Relaxed structures: LaAu4AgGa2

Films of LaAu4AgGa2 with (11-20) faces were cut to different thicknesses. Each has the bulk's composition, and bare surfaces. Indices refer to the conventional cell of the ordered crystal (R-3m). The in-plane lattice was held at the bulk's, and all atoms relaxed.

LaAu4AgGa2 (R-3m), relaxed in PBEsol:
{"group": "R-3m", "cell": {"a": 4.441, "c": 27.286}, "sites": [["Ag", "3b", 0, 0, 0.5], ["Au", "6c", 0, 0, 0.1281], ["Au", "6c", 0, 0, 0.3973], ["Ga", "6c", 0, 0, 0.2401], ["La", "3a", 0, 0, 0]]}

LaAu4AgGa2 (R-3m), relaxed in r2SCAN+D4:
{"group": "R-3m", "cell": {"a": 4.438, "c": 27.856}, "sites": [["Ag", "3b", 0, 0, 0.5], ["Au", "6c", 0, 0, 0.1271], ["Au", "6c", 0, 0, 0.3974], ["Ga", "6c", 0, 0, 0.2398], ["La", "3a", 0, 0, 0]]}

The (11-20) surface of LaAu4AgGa2 (R-3m), 4.4 Å film, relaxed in r2SCAN:
16
Lattice="9.7182 0.0704 0 -2.0894 7.4151 0 0 0 15.2207" pbc="T T F"
Ag 4.859 0.035 6.035
Ga 2.646 1.715 6.45
Au 5.017 2.911 6.394
Au 2.611 4.574 6.394
Ga 4.982 5.771 6.45
Au 7.382 1.038 6.794
La -1.045 3.708 6.821
Au 0.246 6.448 6.794
La 0 0 8.4
Au 1.291 2.74 8.426
Au 6.338 4.745 8.426
Au 3.656 0.867 8.827
Ga 6.027 2.063 8.771
Ga 1.602 5.422 8.771
Au 3.973 6.619 8.827
Ag 3.814 3.743 9.186

The (11-20) surface of LaAu4AgGa2 (R-3m), 4.4 Å film, relaxed in PBEsol:
16
Lattice="9.4492 -0.0013 0 -2.0862 7.4038 0 0 0 15.2207" pbc="T T F"
Ag 4.725 -0.001 6.061
Ga 2.558 1.696 6.431
Au 4.894 2.89 6.389
Au 2.468 4.513 6.389
Ga 4.804 5.707 6.431
Au 7.173 0.99 6.793
La -1.043 3.702 6.797
Au 0.19 6.413 6.793
La 0 0 8.424
Au 1.233 2.711 8.428
Au 6.13 4.692 8.428
Au 3.512 0.811 8.832
Ga 5.848 2.005 8.79
Ga 1.515 5.398 8.79
Au 3.851 6.591 8.832
Ag 3.681 3.701 9.16

The (11-20) surface of LaAu4AgGa2 (R-3m), 4.4 Å film, relaxed in r2SCAN+D4:
16
Lattice="9.6353 0.0531 0 -2.0847 7.3983 0 0 0 15.2207" pbc="T T F"
Ag 4.818 0.027 6.027
Au 4.981 2.896 6.385
Au 2.57 4.556 6.385
Ga 2.607 1.72 6.451
Ga 4.943 5.732 6.451
Au 7.329 1.01 6.783
La -1.042 3.699 6.792
Au 0.222 6.442 6.783
La 0 0 8.429
Au 1.264 2.743 8.438
Au 6.287 4.709 8.438
Au 3.612 0.856 8.836
Ga 5.986 2.033 8.77
Ga 1.565 5.419 8.77
Au 3.939 6.595 8.836
Ag 3.775 3.726 9.194

The (11-20) surface of LaAu4AgGa2 (R-3m), 6.7 Å film, relaxed in r2SCAN:
24
Lattice="9.7182 0.0704 0 -2.0894 7.4151 0 0 0 17.4413" pbc="T T F"
Ag 4.859 0.035 6.126
Au 5.334 2.97 6.381
Au 2.295 4.515 6.381
Ga 2.672 1.92 6.484
Ga 4.957 5.566 6.484
Au 7.501 0.856 6.655
La -1.045 3.708 6.674
Au 0.127 6.63 6.655
La 0 0 8.721
Au 3.848 1.014 8.721
Ga 6.429 1.957 8.721
Au 1.105 2.811 8.721
Ag 3.814 3.743 8.721
Au 6.524 4.674 8.721
Ga 1.2 5.528 8.721
Au 3.781 6.471 8.721
Au 7.501 0.856 10.786
La -1.045 3.708 10.768
Au 0.127 6.63 10.786
Ga 2.672 1.92 10.958
Ga 4.957 5.566 10.958
Au 5.334 2.97 11.06
Au 2.295 4.515 11.06
Ag 4.859 0.035 11.315

The (11-20) surface of LaAu4AgGa2 (R-3m), 6.7 Å film, relaxed in PBEsol:
24
Lattice="9.4492 -0.0013 0 -2.0862 7.4038 0 0 0 17.4413" pbc="T T F"
Ag 4.725 -0.001 6.155
Au 5.19 2.86 6.425
Au 2.173 4.542 6.425
Ga 2.55 1.926 6.475
Ga 4.813 5.476 6.475
Au 7.326 0.768 6.612
Au 0.037 6.635 6.612
La -1.043 3.702 6.681
La 0 0 8.721
Au 3.694 0.961 8.721
Ga 6.321 1.865 8.721
Au 1.062 2.807 8.721
Ag 3.681 3.701 8.721
Au 6.301 4.595 8.721
Ga 1.042 5.538 8.721
Au 3.669 6.442 8.721
Au 7.326 0.768 10.83
La -1.043 3.702 10.761
Au 0.037 6.635 10.83
Ga 2.55 1.926 10.967
Au 5.19 2.86 11.016
Au 2.173 4.542 11.016
Ga 4.813 5.476 10.967
Ag 4.725 -0.001 11.287

The (11-20) surface of LaAu4AgGa2 (R-3m), 6.7 Å film, relaxed in r2SCAN+D4:
24
Lattice="9.6353 0.0531 0 -2.0847 7.3983 0 0 0 17.4413" pbc="T T F"
Ag 4.818 0.027 6.124
Au 5.282 2.939 6.38
Au 2.268 4.512 6.38
Ga 2.628 1.916 6.48
Ga 4.923 5.535 6.48
Au 7.45 0.83 6.642
Au 0.101 6.621 6.642
La -1.042 3.699 6.661
La 0 0 8.721
Au 3.803 1.001 8.721
Ga 6.393 1.929 8.721
Au 1.09 2.81 8.721
Ag 3.775 3.726 8.721
Au 6.461 4.641 8.721
Ga 1.158 5.522 8.721
Au 3.747 6.45 8.721
Au 7.45 0.83 10.799
La -1.042 3.699 10.781
Au 0.101 6.621 10.799
Ga 2.628 1.916 10.962
Ga 4.923 5.535 10.962
Au 5.282 2.939 11.061
Au 2.268 4.512 11.061
Ag 4.818 0.027 11.318

The (11-20) surface of LaAu4AgGa2 (R-3m), 8.9 Å film, relaxed in r2SCAN:
32
Lattice="9.7182 0.0704 0 -2.0894 7.4151 0 0 0 19.662" pbc="T T F"
Ag 4.859 0.035 6.176
Au 5.394 2.88 6.344
Au 2.235 4.605 6.344
Ga 2.762 1.9 6.474
Ga 4.867 5.585 6.474
La -1.045 3.708 6.556
Au 7.477 0.857 6.667
Au 0.152 6.629 6.667
Au 1.052 2.928 8.535
Ag 3.814 3.743 8.469
Au 6.577 4.558 8.535
La 0 0 8.694
Au 3.693 0.925 8.844
Au 3.936 6.56 8.844
Ga 6.607 1.861 8.891
Ga 1.021 5.625 8.891
Ga 2.066 1.917 10.771
Au 4.981 2.853 10.818
Au 2.648 4.633 10.818
Ga 5.563 5.568 10.771
La -1.045 3.708 10.968
Au 7.621 0.85 11.127
Au 0.007 6.635 11.127
Ag 4.859 0.035 11.193
Au 1.196 2.921 12.995
Au 6.432 4.564 12.995
La 0 0 13.106
Ga 5.912 1.878 13.188
Ga 1.717 5.608 13.188
Au 3.279 0.898 13.318
Au 4.349 6.588 13.318
Ag 3.814 3.743 13.486

The (11-20) surface of LaAu4AgGa2 (R-3m), 8.9 Å film, relaxed in PBEsol:
32
Lattice="9.4492 -0.0013 0 -2.0862 7.4038 0 0 0 19.662" pbc="T T F"
Ag 4.725 -0.001 6.23
Au 5.264 2.788 6.403
Au 2.099 4.615 6.403
Ga 2.631 1.899 6.485
Ga 4.732 5.503 6.485
Au 7.321 0.754 6.634
La -1.043 3.702 6.575
Au 0.042 6.649 6.634
Ag 3.681 3.701 8.479
Au 0.999 2.895 8.59
Au 6.364 4.507 8.59
La 0 0 8.728
Au 3.571 0.905 8.849
Ga 6.408 1.811 8.824
Ga 0.955 5.592 8.824
Au 3.792 6.498 8.849
Ga 1.998 1.89 10.838
Au 4.835 2.796 10.813
Au 2.528 4.607 10.813
Ga 5.365 5.512 10.838
La -1.043 3.702 10.934
Au 7.407 0.805 11.072
Au -0.044 6.597 11.072
Ag 4.725 -0.001 11.183
Au 1.085 2.947 13.028
Au 6.278 4.456 13.028
La 0 0 13.087
Ga 5.775 1.801 13.177
Ga 1.588 5.601 13.177
Au 3.142 0.913 13.259
Au 4.221 6.49 13.259
Ag 3.681 3.701 13.432

The (11-20) surface of LaAu4AgGa2 (R-3m), 8.9 Å film, relaxed in r2SCAN+D4:
32
Lattice="9.6353 0.0531 0 -2.0847 7.3983 0 0 0 19.662" pbc="T T F"
Ag 4.818 0.027 6.184
Au 5.346 2.864 6.355
Au 2.204 4.588 6.355
Ga 2.711 1.898 6.468
Ga 4.84 5.553 6.468
La -1.042 3.699 6.552
Au 7.433 0.828 6.651
Au 0.118 6.623 6.651
Ag 3.775 3.726 8.485
Au 1.033 2.916 8.564
Au 6.518 4.535 8.564
La 0 0 8.702
Au 3.653 0.923 8.834
Au 3.898 6.529 8.834
Ga 6.538 1.842 8.864
Ga 1.013 5.609 8.864
Ga 2.055 1.91 10.798
Au 4.94 2.83 10.828
Au 2.61 4.622 10.828
Ga 5.496 5.541 10.798
La -1.042 3.699 10.96
Au 7.56 0.836 11.097
Au -0.009 6.615 11.097
Ag 4.818 0.027 11.177
Au 1.16 2.924 13.011
Au 6.391 4.527 13.011
La 0 0 13.11
Ga 5.882 1.854 13.194
Ga 1.669 5.597 13.194
Au 3.247 0.889 13.307
Au 4.304 6.563 13.307
Ag 3.775 3.726 13.478

The (11-20) surface of LaAu4AgGa2 (R-3m), 11.1 Å film, relaxed in r2SCAN:
40
Lattice="9.7182 0.0704 0 -2.0894 7.4151 0 0 0 21.8826" pbc="T T F"
Au 7.624 0.768 6.477
Ga 2.567 1.953 6.46
La -1.045 3.708 6.534
Ga 5.062 5.533 6.46
Au 0.005 6.717 6.477
Ag 4.859 0.035 6.655
Au 5.033 2.853 6.689
Au 2.595 4.632 6.689
Au 1.036 2.953 8.545
Au 6.593 4.532 8.545
La 0 0 8.631
Ga 6.634 1.867 8.594
Ga 0.995 5.618 8.594
Au 3.274 0.986 8.883
Au 4.355 6.5 8.883
Ag 3.814 3.743 9.184
Ag 4.859 0.035 10.941
Au 7.703 0.799 10.941
Ga 1.816 1.955 10.941
Au 5.657 2.749 10.941
La -1.045 3.708 10.941
Au 1.971 4.736 10.941
Ga 5.812 5.531 10.941
Au -0.074 6.687 10.941
Ag 3.814 3.743 12.698
Au 3.274 0.986 13
Au 4.355 6.5 13
La 0 0 13.252
Ga 6.634 1.867 13.289
Au 1.036 2.953 13.338
Au 6.593 4.532 13.338
Ga 0.995 5.618 13.289
Ag 4.859 0.035 15.228
Au 5.033 2.853 15.193
Au 2.595 4.632 15.193
La -1.045 3.708 15.349
Au 7.624 0.768 15.406
Ga 2.567 1.953 15.423
Ga 5.062 5.533 15.423
Au 0.005 6.717 15.406

The (11-20) surface of LaAu4AgGa2 (R-3m), 11.1 Å film, relaxed in PBEsol:
40
Lattice="9.4492 -0.0013 0 -2.0862 7.4038 0 0 0 21.8826" pbc="T T F"
Ag 4.725 -0.001 6.54
Au 7.396 0.743 6.498
Ga 2.472 1.911 6.459
Ga 4.891 5.492 6.459
Au -0.033 6.66 6.498
Au 4.955 2.821 6.638
La -1.043 3.702 6.552
Au 2.408 4.582 6.638
La 0 0 8.639
Ga 6.419 1.796 8.645
Au 0.993 2.924 8.582
Au 6.37 4.478 8.582
Ga 0.944 5.607 8.645
Au 3.275 0.962 8.848
Au 4.088 6.44 8.848
Ag 3.681 3.701 9.076
Ag 4.725 -0.001 10.941
Au 7.475 0.731 10.941
Ga 1.793 1.922 10.941
Au 5.399 2.713 10.941
La -1.043 3.702 10.941
Au 1.964 4.69 10.941
Ga 5.57 5.48 10.941
Au -0.112 6.672 10.941
Ag 3.681 3.701 12.807
Au 3.275 0.962 13.034
Au 4.088 6.44 13.034
La 0 0 13.244
Ga 6.419 1.796 13.238
Ga 0.944 5.607 13.238
Au 0.993 2.924 13.301
Au 6.37 4.478 13.301
Au 4.955 2.821 15.244
Au 2.408 4.582 15.244
Ag 4.725 -0.001 15.342
La -1.043 3.702 15.331
Au 7.396 0.743 15.384
Ga 2.472 1.911 15.424
Ga 4.891 5.492 15.424
Au -0.033 6.66 15.384

The (11-20) surface of LaAu4AgGa2 (R-3m), 11.1 Å film, relaxed in r2SCAN+D4:
40
Lattice="9.6353 0.0531 0 -2.0847 7.3983 0 0 0 21.8826" pbc="T T F"
Au 7.558 0.758 6.481
Ga 2.53 1.94 6.46
La -1.042 3.699 6.531
Ga 5.021 5.511 6.46
Au -0.008 6.694 6.481
Ag 4.818 0.027 6.624
Au 5.001 2.841 6.68
Au 2.549 4.61 6.68
La 0 0 8.634
Ga 6.573 1.844 8.606
Au 1.02 2.943 8.563
Au 6.53 4.509 8.563
Ga 0.977 5.608 8.606
Au 3.274 0.98 8.875
Au 4.277 6.471 8.875
Ag 3.775 3.726 9.167
Ag 4.818 0.027 10.941
Au 7.638 0.776 10.941
Ga 1.82 1.947 10.941
Au 5.589 2.73 10.941
La -1.042 3.699 10.941
Au 1.961 4.722 10.941
Ga 5.73 5.505 10.941
Au -0.087 6.676 10.941
Ag 3.775 3.726 12.716
Au 3.274 0.98 13.008
Au 4.277 6.471 13.008
La 0 0 13.249
Ga 6.573 1.844 13.277
Au 1.02 2.943 13.32
Au 6.53 4.509 13.32
Ga 0.977 5.608 13.277
Au 5.001 2.841 15.202
Au 2.549 4.61 15.202
Ag 4.818 0.027 15.259
Au 7.558 0.758 15.402
Ga 2.53 1.94 15.423
La -1.042 3.699 15.351
Ga 5.021 5.511 15.423
Au -0.008 6.694 15.402
